Relaxed structures: Si3Ge2Sn

In Si3Ge2Sn, every Si atom was replaced by V or Pb. Each began in the structure of Si3Ge2Sn, and the atoms and the lattice relaxed within its symmetry.

Si3Ge2Sn (Imm2), relaxed in r2SCAN (our DFT code):
{"group": "Imm2", "cell": {"a": 4.025, "b": 4.028, "c": 17.181}, "sites": [["Ge", "2a", 0, 0, 0.9977], ["Ge", "2b", 0, 0.5, 0.0806], ["Si", "2a", 0, 0, 0.3432], ["Si", "2a", 0, 0, 0.6591], ["Si", "2b", 0, 0.5, 0.4184], ["Sn", "2b", 0, 0.5, 0.7509]]}

Si3Ge2Sn (Imm2), relaxed in AM05 (VASP):
{"group": "Imm2", "cell": {"a": 4.033, "b": 4.033, "c": 17.209}, "sites": [["Ge", "2a", 0, 0, 0.4193], ["Ge", "2b", 0, 0.5, 0.0026], ["Si", "2a", 0, 0, 0.0819], ["Si", "2b", 0, 0.5, 0.3407], ["Si", "2b", 0, 0.5, 0.6566], ["Sn", "2a", 0, 0, 0.7489]]}

Si3Ge2Sn (Imm2), relaxed in HISS (our DFT code):
{"group": "Imm2", "cell": {"a": 4.004, "b": 4.006, "c": 17.083}, "sites": [["Ge", "2a", 0, 0, 0.9978], ["Ge", "2b", 0, 0.5, 0.0807], ["Si", "2a", 0, 0, 0.3429], ["Si", "2a", 0, 0, 0.6593], ["Si", "2b", 0, 0.5, 0.4184], ["Sn", "2b", 0, 0.5, 0.7509]]}

Si3Ge2Sn (Imm2), relaxed in LDA (CP2K):
{"group": "Imm2", "cell": {"a": 3.974, "b": 3.976, "c": 16.922}, "sites": [["Ge", "2a", 0, 0, 0.0807], ["Ge", "2b", 0, 0.5, 0.9979], ["Si", "2a", 0, 0, 0.4184], ["Si", "2b", 0, 0.5, 0.3426], ["Si", "2b", 0, 0.5, 0.6595], ["Sn", "2a", 0, 0, 0.7508]]}

V3Ge2Sn (Imm2), spin-polarized, unstable to distortion according to a learned potential, relaxed in PBEsol (our DFT code) (doubtful: it relaxed to a cell whose proportions differ from the given one's by over 8%):
{"group": "Imm2", "cell": {"a": 2.936, "b": 4.073, "c": 17.636}, "sites": [["Ge", "2a", 0, 0, 0.4456], ["Ge", "2b", 0, 0.5, 0.0841], ["Sn", "2a", 0, 0, 0.7399], ["V", "2a", 0, 0, 0.9881], ["V", "2b", 0, 0.5, 0.3741], ["V", "2b", 0, 0.5, 0.6183]]}

V3Ge2Sn (Imm2), spin-polarized, unstable to distortion according to a learned potential, relaxed in AM05 (VASP) (doubtful: it relaxed to a cell whose proportions differ from the given one's by over 8%):
{"group": "Imm2", "cell": {"a": 2.924, "b": 4.089, "c": 17.646}, "sites": [["Ge", "2a", 0, 0, 0.0843], ["Ge", "2b", 0, 0.5, 0.4454], ["Sn", "2b", 0, 0.5, 0.7396], ["V", "2a", 0, 0, 0.3741], ["V", "2a", 0, 0, 0.618], ["V", "2b", 0, 0.5, 0.9885]]}

Pb3Ge2Sn (Imm2), unstable to distortion according to a learned potential, relaxed in PBEsol (our DFT code):
{"group": "Imm2", "cell": {"a": 4.383, "b": 4.597, "c": 20.03}, "sites": [["Ge", "2a", 0, 0, 0.99], ["Ge", "2b", 0, 0.5, 0.4241], ["Pb", "2a", 0, 0, 0.3473], ["Pb", "2a", 0, 0, 0.6678], ["Pb", "2b", 0, 0.5, 0.0668], ["Sn", "2b", 0, 0.5, 0.754]]}

Pb3Ge2Sn (Imm2), unstable to distortion according to a learned potential, relaxed in AM05 (VASP):
{"group": "Imm2", "cell": {"a": 4.404, "b": 4.62, "c": 20.106}, "sites": [["Ge", "2a", 0, 0, 0.9902], ["Ge", "2b", 0, 0.5, 0.4239], ["Pb", "2a", 0, 0, 0.3468], ["Pb", "2a", 0, 0, 0.6679], ["Pb", "2b", 0, 0.5, 0.0675], ["Sn", "2b", 0, 0.5, 0.7537]]}

Pb3Ge2Sn (Imm2), unstable to distortion according to a learned potential, relaxed in HISS (our DFT code):
{"group": "Imm2", "cell": {"a": 4.427, "b": 4.562, "c": 19.661}, "sites": [["Ge", "2a", 0, 0, 0.9908], ["Ge", "2b", 0, 0.5, 0.4237], ["Pb", "2a", 0, 0, 0.3459], ["Pb", "2a", 0, 0, 0.667], ["Pb", "2b", 0, 0.5, 0.0687], ["Sn", "2b", 0, 0.5, 0.7539]]}

Pb3Ge2Sn (Imm2), unstable to distortion according to a learned potential, relaxed in LDA (CP2K):
{"group": "Imm2", "cell": {"a": 4.381, "b": 4.467, "c": 19.088}, "sites": [["Ge", "2a", 0, 0, 0.9915], ["Ge", "2b", 0, 0.5, 0.4239], ["Pb", "2a", 0, 0, 0.345], ["Pb", "2a", 0, 0, 0.6657], ["Pb", "2b", 0, 0.5, 0.0703], ["Sn", "2b", 0, 0.5, 0.7536]]}
